Relaxed structures: TaNbCN

The Nb and Ta atoms of TaNbCN were arranged in different patterns on the sites that they share. All patterns used one cell of 16 atoms with 8 of these sites, and the atoms and the lattice relaxed.

TaNbCN (Imm2), relaxed in LDA (SIESTA):
{"group": "Imm2", "cell": {"a": 2.963, "b": 11.345, "c": 5.133}, "sites": [["C", "2a", 0, 0, 0.663], ["C", "2b", 0, 0.5, 0.6702], ["N", "4d", 0, 0.2496, 0.6667], ["Nb", "4d", 0, 0.1239, 0.0005], ["Ta", "4d", 0, 0.3758, 0.9995]]}

TaNbCN (Pmn21), relaxed in PBE (VASP):
{"group": "Pmn2_1", "cell": {"a": 3.005, "b": 5.747, "c": 5.207}, "sites": [["C", "2a", 0, 0.9992, 0.6681], ["N", "2a", 0, 0.5008, 0.668], ["Nb", "2a", 0, 0.7526, 0.0022], ["Ta", "2a", 0, 0.247, 0.0003]]}

TaNbCN (Pmn21), relaxed in LDA (SIESTA):
{"group": "Pmn2_1", "cell": {"a": 2.963, "b": 5.673, "c": 5.133}, "sites": [["C", "2a", 0, 0.9986, 0.668], ["N", "2a", 0, 0.5014, 0.668], ["Nb", "2a", 0, 0.7518, 0.0022], ["Ta", "2a", 0, 0.2478, 0.0003]]}

TaNbCN (C2), relaxed in LDA (SIESTA):
{"group": "C2", "cell": {"a": 5.927, "b": 10.264, "c": 6.399, "beta": 117.58}, "sites": [["C", "2a", 0, 0.1689, 0], ["C", "2a", 0, 0.6671, 0], ["C", "4c", 0.2475, 0.418, 0.0006], ["N", "2b", 0, 0.4193, 0.5], ["N", "2b", 0, 0.9166, 0.5], ["N", "4c", 0.2455, 0.6679, 0.4991], ["Nb", "4c", 0.1244, 0.0014, 0.2477], ["Nb", "4c", 0.1253, 0.2515, 0.7511], ["Ta", "4c", 0.1234, 0.5012, 0.2483], ["Ta", "4c", 0.1269, 0.7511, 0.7529]]}

TaNbCN (P3m1), relaxed in LDA (SIESTA):
{"group": "P3m1", "cell": {"a": 2.963, "c": 5.673}, "sites": [["C", "1a", 0, 0, 0.0021], ["N", "1a", 0, 0, 0.4977], ["Nb", "1b", "1/3", "2/3", 0.7522], ["Ta", "1b", "1/3", "2/3", 0.2481]]}
